Orthorhombic Zr2TaAu from first principles

This crystal was modelled from Zr3Au (Pm-3n) by replacing 33.3% of the Zr by Ta in an ordered pattern.

How was it computed?
VASP relaxed the cell in PBEsol, with PBE PAW potentials (Zr_sv, Ta_pv, Au), a 450 eV cutoff, Gaussian smearing of 0.1 eV. A copy was also relaxed with the machine-learned potential PET-MAD-S 1.6.

Computing times, on virtual CPUs of a shared server
Method | k-points | One run
PBEsol (VASP) | 7×7×7 | 4.5 min on 1 CPU
PET-MAD-S 1.6 | n/a | under 1 s on 1 CPU
One run is the wall time to compute the 8-atom cell from scratch, at fixed geometry with those k-points, plus any analysis of its bands, orbitals and charges, which differs between methods.

The density of states is a broadened average over interpolated bands, and can be 20% or more from the value at the Fermi level itself.

Where are the atoms?
data_Zr2TaAu
_symmetry_space_group_name_H-M 'Ama2'
_symmetry_Int_Tables_number 40
_cell_length_a 5.339
_cell_length_b 7.585
_cell_length_c 7.555
_cell_angle_alpha 90
_cell_angle_beta 90
_cell_angle_gamma 90
loop_
_atom_site_label
_atom_site_fract_x
_atom_site_fract_y
_atom_site_fract_z
Zr1 0.25 0.3727 0.3779
Ta1 0.25 0.1186 0.1284
Zr2 0 0 0.4938
Au1 0.25 0.2461 0.7499

What does the calculation predict?
Property | PBEsol | PET-MAD-S 1.6
Formation energy (eV/atom) | −0.286 | −0.235
Volume per atom (Å³) | 19.12 | 19.70
Bulk modulus (GPa) | n/a | 131
Density of states within 0.4 eV of E_F (states/eV per atom) | 0.70 | n/a

It has no band gap in PBEsol, and the states at the Fermi level are mainly Zr d and Ta d. The force field EAM disagrees on the volume per atom, giving 21.36 Å³.

What is known of its stability?
At 0 K, PET-MAD-S 1.6 finds no imaginary vibration in a supercell of 64 atoms.